Relaxed structures: NiO2F

Films of NiO2F with (110) faces were cut to different thicknesses. Each has the bulk's composition, and bare surfaces. Indices refer to the conventional cell of the ordered crystal (C2221). The in-plane lattice was held at the bulk's, and all atoms relaxed.

The (110) surface of NiO2F (C2221), 4.0 Å film, spin-polarized, relaxed in PBEsol:
8
Lattice="4.6819 0 0 0 4.0235 0 0 0 16.6306" pbc="T T F"
O 2.471 1.214 6.775
F 0.072 0.984 7.378
O 2.246 2.251 7.599
Ni 3.405 3.821 7.689
Ni 1.064 1.45 8.942
O 4.587 3.021 9.032
F 2.412 0.264 9.252
O 0.13 0.033 9.856

The (110) surface of NiO2F (C2221), 4.0 Å film, spin-polarized, relaxed in r2SCAN:
8
Lattice="4.6814 0 0 0 4.0166 0 0 0 16.6306" pbc="T T F"
O 2.476 1.266 6.669
F 0.069 1.029 7.423
O 2.235 2.264 7.526
Ni 3.413 3.799 7.654
Ni 1.072 1.463 8.977
O 4.576 2.998 9.104
F 2.41 0.216 9.208
O 0.135 3.997 9.962

The (110) surface of NiO2F (C2221), 7.9 Å film, spin-polarized, relaxed in PBEsol:
16
Lattice="4.6819 0 0 0 4.0235 0 0 0 20.6055" pbc="T T F"
O 1.942 3.313 5.83
O 2.72 2.505 6.362
F 4.68 1.432 7.638
Ni 3.452 2.831 7.942
F 2.282 0.151 8.405
Ni 1.206 1.563 9.137
O 4.657 3.004 9.372
O 0.129 0.096 10.137
O 2.47 1.776 10.469
O 2.316 2.892 11.234
Ni 3.547 0.308 11.469
F 4.623 1.721 12.2
Ni 1.111 3.065 12.664
F 2.339 0.44 12.968
O 0.38 3.391 14.243
O 4.283 2.583 14.775

The (110) surface of NiO2F (C2221), 7.9 Å film, spin-polarized, relaxed in r2SCAN:
16
Lattice="4.6814 0 0 0 4.0166 0 0 0 20.6055" pbc="T T F"
O 2.015 3.506 5.61
O 2.851 2.717 6.061
F 4.668 1.435 7.458
Ni 3.536 2.909 7.801
F 2.271 0.172 8.261
Ni 1.068 1.455 9.137
O 4.589 3.002 9.282
O 0.068 0.104 10.128
O 2.409 1.765 10.478
O 2.248 2.883 11.324
Ni 3.409 0.413 11.469
F 4.612 1.697 12.345
Ni 1.195 2.976 12.805
F 2.327 0.434 13.148
O 0.511 3.168 14.544
O 4.356 2.379 14.995

The (110) surface of NiO2F (C2221), 11.9 Å film, spin-polarized, relaxed in PBEsol:
24
Lattice="4.6819 0 0 0 4.0235 0 0 0 24.5805" pbc="T T F"
O 1.889 3.317 5.813
O 2.691 2.519 6.321
F 4.643 1.411 7.586
Ni 3.409 2.801 7.908
F 2.31 0.176 8.382
Ni 1.179 1.566 9.105
O 0.009 3.037 9.243
O 0.119 0.07 10.074
O 2.509 1.917 10.363
O 2.313 2.951 11.18
Ni 3.511 0.329 11.371
F 4.679 1.757 11.801
F 2.338 0.738 12.78
Ni 1.17 2.166 13.209
O 4.654 3.568 13.4
O 0.168 0.579 14.217
O 2.46 2.426 14.506
O 2.35 3.482 15.337
Ni 3.52 0.929 15.476
F 4.651 2.32 16.198
Ni 1.068 3.718 16.673
F 2.302 1.084 16.994
O 0.35 4 18.26
O 4.23 3.202 18.767
